Relaxed structures: LaInO3

A uniaxial stress strained LaInO3 along [100]. Positive strain is tensile. The atoms and the rest of the lattice relaxed, so that the only stress is the imposed one.

LaInO3 (Pnma), relaxed in AM05 (VASP):
{"group": "Pnma", "cell": {"a": 5.948, "b": 8.238, "c": 5.705}, "sites": [["In", "4a", 0, 0, 0], ["La", "4c", 0.0565, 0.25, 0.4823], ["O", "4c", 0.0487, 0.75, 0.1185], ["O", "8d", 0.1975, 0.5629, 0.695]]}

LaInO3 (Pnma), relaxed in mBEEF (VASP):
{"group": "Pnma", "cell": {"a": 5.928, "b": 8.327, "c": 5.729}, "sites": [["In", "4a", 0, 0, 0], ["La", "4c", 0.049, 0.25, 0.4846], ["O", "4c", 0.0485, 0.75, 0.1176], ["O", "8d", 0.1974, 0.563, 0.6956]]}

LaInO3 (Pnma), relaxed in r2SCAN0 (our DFT code):
{"group": "Pnma", "cell": {"a": 5.913, "b": 8.196, "c": 5.703}, "sites": [["In", "4a", 0, 0, 0], ["La", "4c", 0.0531, 0.25, 0.4849], ["O", "4c", 0.0433, 0.75, 0.1108], ["O", "8d", 0.1989, 0.5587, 0.6968]]}

LaInO3 (Pnma), -0.75% uniaxial strain along [100], relaxed in r2SCAN (our DFT code):
{"group": "Pnma", "cell": {"a": 5.905, "b": 8.272, "c": 5.75}, "sites": [["In", "4a", 0, 0, 0], ["La", "4c", 0.0515, 0.25, 0.4851], ["O", "4c", 0.044, 0.75, 0.1125], ["O", "8d", 0.1988, 0.5599, 0.697]]}

LaInO3 (Pnma), -0.75% uniaxial strain along [100], relaxed in PBEsol (our DFT code):
{"group": "Pnma", "cell": {"a": 5.899, "b": 8.239, "c": 5.716}, "sites": [["In", "4a", 0, 0, 0], ["La", "4c", 0.0548, 0.25, 0.4831], ["O", "4c", 0.0472, 0.75, 0.1171], ["O", "8d", 0.1984, 0.5625, 0.6962]]}

LaInO3 (Pnma), -0.75% uniaxial strain along [100], relaxed in HSE06 (our DFT code):
{"group": "Pnma", "cell": {"a": 5.896, "b": 8.266, "c": 5.73}, "sites": [["In", "4a", 0, 0, 0], ["La", "4c", 0.0526, 0.25, 0.4841], ["O", "4c", 0.0459, 0.75, 0.1144], ["O", "8d", 0.199, 0.5612, 0.6975]]}

LaInO3 (Pnma), -0.75% uniaxial strain along [100], relaxed in r2SCAN0 (our DFT code):
{"group": "Pnma", "cell": {"a": 5.868, "b": 8.217, "c": 5.718}, "sites": [["In", "4a", 0, 0, 0], ["La", "4c", 0.0512, 0.25, 0.4855], ["O", "4c", 0.0424, 0.75, 0.1104], ["O", "8d", 0.1994, 0.5589, 0.6978]]}

LaInO3 (Pnma), -1.5% uniaxial strain along [100], relaxed in r2SCAN (our DFT code):
{"group": "Pnma", "cell": {"a": 5.861, "b": 8.294, "c": 5.766}, "sites": [["In", "4a", 0, 0, 0], ["La", "4c", 0.0495, 0.25, 0.4858], ["O", "4c", 0.043, 0.75, 0.112], ["O", "8d", 0.1993, 0.5601, 0.698]]}

LaInO3 (Pnma), -1.5% uniaxial strain along [100], relaxed in PBEsol (our DFT code):
{"group": "Pnma", "cell": {"a": 5.854, "b": 8.263, "c": 5.733}, "sites": [["In", "4a", 0, 0, 0], ["La", "4c", 0.0529, 0.25, 0.4838], ["O", "4c", 0.0464, 0.75, 0.1167], ["O", "8d", 0.1991, 0.5628, 0.6975]]}

LaInO3 (Pnma), -1.5% uniaxial strain along [100], relaxed in HSE06 (our DFT code):
{"group": "Pnma", "cell": {"a": 5.851, "b": 8.29, "c": 5.745}, "sites": [["In", "4a", 0, 0, 0], ["La", "4c", 0.0508, 0.25, 0.4846], ["O", "4c", 0.045, 0.75, 0.1141], ["O", "8d", 0.1997, 0.5615, 0.6985]]}

LaInO3 (Pnma), -1.5% uniaxial strain along [100], relaxed in r2SCAN0 (our DFT code):
{"group": "Pnma", "cell": {"a": 5.824, "b": 8.239, "c": 5.734}, "sites": [["In", "4a", 0, 0, 0], ["La", "4c", 0.0492, 0.25, 0.4861], ["O", "4c", 0.0415, 0.75, 0.11], ["O", "8d", 0.1999, 0.559, 0.6988]]}

LaInO3 (Pnma), -2.25% uniaxial strain along [100], relaxed in r2SCAN (our DFT code):
{"group": "Pnma", "cell": {"a": 5.816, "b": 8.316, "c": 5.782}, "sites": [["In", "4a", 0, 0, 0], ["La", "4c", 0.0476, 0.25, 0.4864], ["O", "4c", 0.042, 0.75, 0.1116], ["O", "8d", 0.1997, 0.5603, 0.6989]]}

LaInO3 (Pnma), -2.25% uniaxial strain along [100], relaxed in PBEsol (our DFT code):
{"group": "Pnma", "cell": {"a": 5.809, "b": 8.287, "c": 5.749}, "sites": [["In", "4a", 0, 0, 0], ["La", "4c", 0.051, 0.25, 0.4844], ["O", "4c", 0.0455, 0.75, 0.1162], ["O", "8d", 0.1997, 0.5631, 0.6986]]}

LaInO3 (Pnma), -2.25% uniaxial strain along [100], relaxed in AM05 (VASP):
{"group": "Pnma", "cell": {"a": 5.814, "b": 8.311, "c": 5.752}, "sites": [["In", "4a", 0, 0, 0], ["La", "4c", 0.051, 0.25, 0.484], ["O", "4c", 0.0463, 0.75, 0.1172], ["O", "8d", 0.1995, 0.5638, 0.6985]]}

LaInO3 (Pnma), -2.25% uniaxial strain along [100], relaxed in mBEEF (VASP):
{"group": "Pnma", "cell": {"a": 5.794, "b": 8.395, "c": 5.769}, "sites": [["In", "4a", 0, 0, 0], ["La", "4c", 0.0447, 0.25, 0.4859], ["O", "4c", 0.0465, 0.75, 0.1165], ["O", "8d", 0.1985, 0.5636, 0.6979]]}

LaInO3 (Pnma), -2.25% uniaxial strain along [100], relaxed in HSE06 (our DFT code):
{"group": "Pnma", "cell": {"a": 5.807, "b": 8.314, "c": 5.759}, "sites": [["In", "4a", 0, 0, 0], ["La", "4c", 0.0489, 0.25, 0.4852], ["O", "4c", 0.0441, 0.75, 0.1136], ["O", "8d", 0.2002, 0.5617, 0.6995]]}

LaInO3 (Pnma), -2.25% uniaxial strain along [100], relaxed in r2SCAN0 (our DFT code):
{"group": "Pnma", "cell": {"a": 5.78, "b": 8.261, "c": 5.75}, "sites": [["In", "4a", 0, 0, 0], ["La", "4c", 0.0473, 0.25, 0.4867], ["O", "4c", 0.0404, 0.75, 0.1096], ["O", "8d", 0.2003, 0.5592, 0.6997]]}

LaInO3 (Pnma), -2.25% uniaxial strain along [100], other dimensions held, relaxed in r2SCAN (our DFT code):
{"group": "Pnma", "cell": {"a": 5.816, "b": 8.251, "c": 5.735}, "sites": [["In", "4a", 0, 0, 0], ["La", "4c", 0.0493, 0.25, 0.4863], ["O", "4c", 0.0411, 0.75, 0.111], ["O", "8d", 0.1989, 0.5595, 0.6976]]}

LaInO3 (Pnma), -2.25% uniaxial strain along [100], other dimensions held, relaxed in PBEsol (our DFT code):
{"group": "Pnma", "cell": {"a": 5.809, "b": 8.216, "c": 5.7}, "sites": [["In", "4a", 0, 0, 0], ["La", "4c", 0.0529, 0.25, 0.4843], ["O", "4c", 0.0444, 0.75, 0.1155], ["O", "8d", 0.1985, 0.562, 0.6967]]}

LaInO3 (Pnma), -2.25% uniaxial strain along [100], other dimensions held, relaxed in HSE06 (our DFT code):
{"group": "Pnma", "cell": {"a": 5.807, "b": 8.242, "c": 5.716}, "sites": [["In", "4a", 0, 0, 0], ["La", "4c", 0.0505, 0.25, 0.4852], ["O", "4c", 0.0433, 0.75, 0.113], ["O", "8d", 0.1992, 0.5608, 0.698]]}

LaInO3 (Pnma), -2.25% uniaxial strain along [100], other dimensions held, relaxed in r2SCAN0 (our DFT code):
{"group": "Pnma", "cell": {"a": 5.78, "b": 8.196, "c": 5.703}, "sites": [["In", "4a", 0, 0, 0], ["La", "4c", 0.0489, 0.25, 0.4866], ["O", "4c", 0.0397, 0.75, 0.1091], ["O", "8d", 0.1995, 0.5584, 0.6984]]}
